Relaxed structures: Ti3Nb2Al2

Films of Ti3Nb2Al2 were cut with (0001) or (10-11) faces. Each has the bulk's composition, and bare surfaces. Indices refer to the conventional cell of the ordered crystal (R-3m). The in-plane lattice was held at the bulk's, and all atoms relaxed.

Ti3Nb2Al2 (R-3m), relaxed in SCAN+rVV10 (VASP):
{"group": "R-3m", "cell": {"a": 4.501, "c": 20.098}, "sites": [["Al", "6c", 0, 0, 0.279], ["Nb", "6c", 0, 0, 0.1394], ["Ti", "3a", 0, 0, 0], ["Ti", "6c", 0, 0, 0.4243]]}

The (0001) surface of Ti3Nb2Al2 (R-3m), 13.3 Å film, relaxed in r2SCAN (our DFT code):
14
Lattice="4.5203 0 0 -2.2601 3.9147 0 0 0 25.2156" pbc="T T F"
Nb 2.26 1.305 6.618
Al 0 0 7.755
Ti 0 2.61 7.883
Ti 2.26 1.305 9.174
Al 0 2.61 10.535
Ti 0 0 10.782
Nb 2.26 1.305 11.992
Nb 0 2.61 13.223
Ti 0 0 14.433
Al 2.26 1.305 14.681
Ti 0 2.61 16.041
Ti 2.26 1.305 17.333
Al 0 0 17.461
Nb 0 2.61 18.598

The (0001) surface of Ti3Nb2Al2 (R-3m), 13.3 Å film, relaxed in PBEsol (our DFT code):
14
Lattice="4.4813 0 0 -2.2407 3.881 0 0 0 25.2156" pbc="T T F"
Nb 2.241 1.294 6.681
Al 0 0 7.824
Ti 0 2.587 7.904
Ti 2.241 1.294 9.204
Al 0 2.587 10.534
Ti 0 0 10.845
Nb 2.241 1.294 12.006
Nb 0 2.587 13.21
Ti 0 0 14.371
Al 2.241 1.294 14.682
Ti 0 2.587 16.012
Ti 2.241 1.294 17.312
Al 0 0 17.391
Nb 0 2.587 18.535

The (0001) surface of Ti3Nb2Al2 (R-3m), 13.3 Å film, relaxed in SCAN+rVV10 (VASP):
14
Lattice="4.501 0 0 -2.2505 3.898 0 0 0 25.2156" pbc="T T F"
Nb 2.251 1.299 6.63
Al 0 0 7.754
Ti 0 2.599 7.885
Ti 2.251 1.299 9.181
Al 0 2.599 10.527
Ti 0 0 10.811
Nb 2.251 1.299 12.002
Nb 0 2.599 13.213
Ti 0 0 14.404
Al 2.251 1.299 14.688
Ti 0 2.599 16.035
Ti 2.251 1.299 17.33
Al 0 0 17.461
Nb 0 2.599 18.586

The (10-11) surface of Ti3Nb2Al2 (R-3m), 7.6 Å film, relaxed in r2SCAN (our DFT code):
14
Lattice="4.5203 0 0 -2.2601 6.8321 0 0 0 20.044" pbc="T T F"
Ti 0 2.225 6.591
Al 2.26 6.251 7.054
Nb 2.26 3.437 7.664
Ti 2.26 0.803 8.055
Nb 0 4.772 8.491
Al 0 2.067 9.239
Ti 2.26 5.935 9.681
Ti 2.26 3.13 10.363
Al 2.26 0.166 10.805
Nb 0 4.293 11.553
Ti 0 1.43 11.989
Nb 2.26 5.628 12.38
Al 2.26 2.814 12.99
Ti 2.26 0.008 13.453

The (10-11) surface of Ti3Nb2Al2 (R-3m), 7.6 Å film, relaxed in PBEsol (our DFT code):
14
Lattice="4.4813 0 0 -2.2407 6.7884 0 0 0 20.044" pbc="T T F"
Ti 0 2.228 6.633
Al 2.241 6.183 7.036
Nb 2.241 3.403 7.714
Ti 2.241 0.782 8.051
Nb 0 4.745 8.492
Al 0 2.041 9.264
Ti 2.241 5.89 9.654
Ti 2.241 3.117 10.39
Al 2.241 0.178 10.78
Nb 0 4.262 11.551
Ti 0 1.437 11.993
Nb 2.241 5.604 12.33
Al 2.241 2.824 13.008
Ti 0 6.779 13.411

The (10-11) surface of Ti3Nb2Al2 (R-3m), 7.6 Å film, relaxed in SCAN+rVV10 (VASP):
14
Lattice="4.501 0 0 -2.2505 6.8233 0 0 0 20.044" pbc="T T F"
Ti 0 2.232 6.606
Al 2.251 6.229 7.02
Nb 2.251 3.438 7.69
Ti 2.251 0.793 8.039
Nb 0 4.769 8.477
Al 0 2.061 9.251
Ti 2.251 5.922 9.654
Ti 2.251 3.132 10.39
Al 2.251 0.169 10.793
Nb 0 4.285 11.567
Ti 0 1.437 12.005
Nb 2.25 5.615 12.354
Al 2.25 2.824 13.024
Ti 0 6.822 13.438
